Relaxed structures: GaAlN2

Biaxial strain was applied to GaAlN2 in the (010) plane. Positive strain is tensile. Indices refer to the conventional cell of the ordered crystal (Pm). On the hexagonal axes of the simpler crystal in which Al and Ga aren't told apart, (010) is of the type {11-20}. The atoms and the rest of the lattice relaxed, so that the only stress is the imposed one.

GaAlN2 (Pm), -2.4% biaxial strain in the (010) plane, relaxed in PBEsol (VASP):
{"group": "Pm", "cell": {"a": 7.276, "b": 3.202, "c": 7.278, "beta": 93.84}, "sites": [["Al", "1a", 0.1668, 0, 0.3358], ["Al", "1a", 0.5889, 0, 0.4181], ["Al", "1b", 0.8389, 0.5, 0.1728], ["Al", "1b", 0.9163, 0.5, 0.5822], ["Ga", "1a", 0.083, 0, 0.9176], ["Ga", "1a", 0.6686, 0, 0.8362], ["Ga", "1b", 0.3335, 0.5, 0.6632], ["Ga", "1b", 0.4196, 0.5, 0.0899], ["N", "1a", 0.3956, 0, 0.2339], ["N", "1a", 0.4766, 0, 0.6414], ["N", "1a", 0.8967, 0, 0.7158], ["N", "1a", 0.9732, 0, 0.1512], ["N", "1b", 0.1393, 0.5, 0.4683], ["N", "1b", 0.2261, 0.5, 0.8962], ["N", "1b", 0.653, 0.5, 0.9811], ["N", "1b", 0.7241, 0.5, 0.3962]]}

GaAlN2 (Pm), -1.2% biaxial strain in the (010) plane, relaxed in PBEsol (VASP):
{"group": "Pm", "cell": {"a": 7.366, "b": 3.173, "c": 7.368, "beta": 93.84}, "sites": [["Al", "1a", 0.1665, 0, 0.335], ["Al", "1a", 0.5878, 0, 0.4178], ["Al", "1b", 0.8378, 0.5, 0.1722], ["Al", "1b", 0.9162, 0.5, 0.5814], ["Ga", "1a", 0.0822, 0, 0.9175], ["Ga", "1a", 0.6684, 0, 0.8352], ["Ga", "1b", 0.3327, 0.5, 0.6632], ["Ga", "1b", 0.4193, 0.5, 0.0888], ["N", "1a", 0.3949, 0, 0.2356], ["N", "1a", 0.4785, 0, 0.6407], ["N", "1a", 0.8961, 0, 0.7179], ["N", "1a", 0.975, 0, 0.1505], ["N", "1b", 0.1389, 0.5, 0.4704], ["N", "1b", 0.2279, 0.5, 0.8956], ["N", "1b", 0.6521, 0.5, 0.9827], ["N", "1b", 0.7259, 0.5, 0.3955]]}

GaAlN2 (Pm), +1.2% biaxial strain in the (010) plane, relaxed in PBEsol (VASP):
{"group": "Pm", "cell": {"a": 7.545, "b": 3.124, "c": 7.547, "beta": 93.84}, "sites": [["Al", "1a", 0.1661, 0, 0.3337], ["Al", "1a", 0.5861, 0, 0.4173], ["Al", "1b", 0.8361, 0.5, 0.1715], ["Al", "1b", 0.916, 0.5, 0.5801], ["Ga", "1a", 0.081, 0, 0.9173], ["Ga", "1a", 0.6683, 0, 0.8336], ["Ga", "1b", 0.3315, 0.5, 0.6634], ["Ga", "1b", 0.4188, 0.5, 0.0872], ["N", "1a", 0.3936, 0, 0.2381], ["N", "1a", 0.4814, 0, 0.6396], ["N", "1a", 0.8952, 0, 0.721], ["N", "1a", 0.9778, 0, 0.1495], ["N", "1b", 0.1382, 0.5, 0.4735], ["N", "1b", 0.2306, 0.5, 0.8946], ["N", "1b", 0.6506, 0.5, 0.9853], ["N", "1b", 0.7287, 0.5, 0.3943]]}

GaAlN2 (Pm), +2.4% biaxial strain in the (010) plane, relaxed in PBEsol (VASP):
{"group": "Pm", "cell": {"a": 7.634, "b": 3.105, "c": 7.636, "beta": 93.84}, "sites": [["Al", "1a", 0.166, 0, 0.3333], ["Al", "1a", 0.5855, 0, 0.4172], ["Al", "1b", 0.8355, 0.5, 0.1712], ["Al", "1b", 0.916, 0.5, 0.5797], ["Ga", "1a", 0.0805, 0, 0.9172], ["Ga", "1a", 0.6683, 0, 0.8329], ["Ga", "1b", 0.331, 0.5, 0.6635], ["Ga", "1b", 0.4186, 0.5, 0.0866], ["N", "1a", 0.3931, 0, 0.2391], ["N", "1a", 0.4825, 0, 0.6391], ["N", "1a", 0.8948, 0, 0.7222], ["N", "1a", 0.9788, 0, 0.1491], ["N", "1b", 0.1378, 0.5, 0.4747], ["N", "1b", 0.2316, 0.5, 0.8942], ["N", "1b", 0.6501, 0.5, 0.9862], ["N", "1b", 0.7297, 0.5, 0.3938]]}

GaAlN2 (Pm), +2.4% biaxial strain in the (010) plane, other dimensions held, relaxed in PBEsol (VASP):
{"group": "Pm", "cell": {"a": 7.634, "b": 3.147, "c": 7.636, "beta": 93.84}, "sites": [["Al", "1a", 0.166, 0, 0.3337], ["Al", "1a", 0.5859, 0, 0.4173], ["Al", "1b", 0.8359, 0.5, 0.1713], ["Al", "1b", 0.9161, 0.5, 0.5801], ["Ga", "1a", 0.0811, 0, 0.9172], ["Ga", "1a", 0.6684, 0, 0.8335], ["Ga", "1b", 0.3316, 0.5, 0.6636], ["Ga", "1b", 0.4187, 0.5, 0.0871], ["N", "1a", 0.3935, 0, 0.2383], ["N", "1a", 0.4817, 0, 0.6395], ["N", "1a", 0.8951, 0, 0.7212], ["N", "1a", 0.9779, 0, 0.1494], ["N", "1b", 0.1382, 0.5, 0.4738], ["N", "1b", 0.2307, 0.5, 0.8946], ["N", "1b", 0.6504, 0.5, 0.9854], ["N", "1b", 0.7289, 0.5, 0.3941]]}
